Relaxed structures: PbH2GeO4

In PbH2GeO4 at 6 GPa, every Pb atom was replaced by Ca or Ba. Each began in the structure of PbH2GeO4, and the atoms and the lattice relaxed at 6 GPa within its symmetry.

BaH2GeO4 (I-42d), at 6 GPa, relaxed in PBEsol (Quantum ESPRESSO):
{"group": "I-42d", "cell": {"a": 7.438, "c": 6.836}, "sites": [["Ba", "4b", 0, 0, 0.5], ["Ge", "4a", 0, 0, 0], ["H", "8d", 0.169, 0.75, 0.125], ["O", "16e", 0.0896, 0.1687, 0.8485]]}
